Relaxed structures: SiO2

The outermost plane of O on both faces of a (110) film of SiO2 was replaced by S or Se. The film has 24 atoms in its cell. They relaxed, at the in-plane lattice that an earlier step gave it.

A (110) film of SiO2, about 12 Å thick, relaxed in LDA (Quantum ESPRESSO):
24
Lattice="6.6357 -0.0001 0 -1.8547 4.6017 0 0 0 24.9873" pbc="T T F"
O 2.299 1.837 6.971
Si 2.965 0.657 7.643
O 4.527 0.537 7.987
O 0.357 4.007 8.292
O 4.554 3.817 9.325
Si 5.388 0.455 9.352
O -0.406 1.816 9.535
Si -0.53 3.418 9.5
O 4.366 0.264 10.579
O 0.034 4.017 10.887
Si 3.142 0.125 11.606
O 2.695 1.594 12.088
O 1.733 3.881 12.899
Si 2.43 2.513 13.381
O 3.826 2.871 14.1
O 1.452 1.764 14.408
O 5.669 1.59 15.453
Si 4.647 2.83 15.488
Si 0.584 1.193 15.636
O -1.147 4.193 15.663
O 3.6 2.64 16.695
O 1.147 1.849 17.001
Si 2.189 3.019 17.345
O 1.85 4.331 18.016

A (110) film of SiO2, about 12 Å thick, with S for the outermost O, relaxed in LDA (Quantum ESPRESSO):
24
Lattice="6.6357 -0.0001 0 -1.8547 4.6017 0 0 0 24.0522" pbc="T T F"
S 2.17 1.764 5.766
Si 2.993 0.53 7.004
O 4.517 0.562 7.519
O 0.391 3.985 7.843
O 4.556 3.85 8.824
Si 5.371 0.472 8.888
Si -0.538 3.439 9.038
O -0.436 1.837 9.093
O 4.365 0.237 10.119
O 0.007 4.055 10.424
Si 3.132 0.137 11.14
O 2.719 1.617 11.617
O 1.7 3.882 12.435
Si 2.429 2.528 12.912
O 3.819 2.917 13.628
O 1.472 1.746 13.933
O 5.676 1.626 14.959
Si 4.638 2.851 15.014
Si 0.584 1.217 15.164
O -1.171 4.217 15.228
O 3.59 2.6 16.21
O 1.137 1.874 16.533
Si 2.257 2.908 17.048
S 1.994 4.368 18.286

A (110) film of SiO2, about 12 Å thick, with Se for the outermost O, relaxed in LDA (Quantum ESPRESSO):
24
Lattice="6.6357 -0.0001 0 -1.8547 4.6017 0 0 0 24.0522" pbc="T T F"
Se 2.144 1.767 5.583
Si 3.007 0.492 6.965
O 4.52 0.557 7.514
O 0.387 3.991 7.846
O 4.552 3.851 8.83
Si 5.367 0.473 8.887
Si -0.54 3.441 9.041
O -0.439 1.838 9.089
O 4.359 0.244 10.117
O 0.006 4.051 10.429
Si 3.129 0.141 11.141
O 2.709 1.621 11.616
O 1.705 3.89 12.436
Si 2.428 2.534 12.911
O 3.822 2.914 13.623
O 1.471 1.755 13.936
O 5.677 1.629 14.963
Si 4.639 2.854 15.011
Si 0.586 1.221 15.165
O -1.17 4.22 15.222
O 3.589 2.607 16.206
O 1.139 1.869 16.538
Si 2.273 2.871 17.087
Se 2.011 4.388 18.47
